Relaxed structures: NbMnFe4

In NbMnFe4, every Nb atom was replaced by Ti, V, Mo or Ta. Each began in the structure of NbMnFe4, and the atoms and the lattice relaxed within its symmetry.

VMnFe4 (P-6m2), held on the lattice of NbMnFe4, spin-polarized, relaxed in PBE (VASP) (doubtful):
{"group": "P-6m2", "cell": {"a": 4.755, "c": 7.786}, "sites": [["Fe", "2h", "1/3", "2/3", 0.2526], ["Fe", "3j", 0.5025, 0.005, 0], ["Fe", "3k", 0.1634, 0.3269, 0.5], ["Mn", "2g", 0, 0, 0.1893], ["V", "2i", "2/3", "1/3", 0.3033]]}
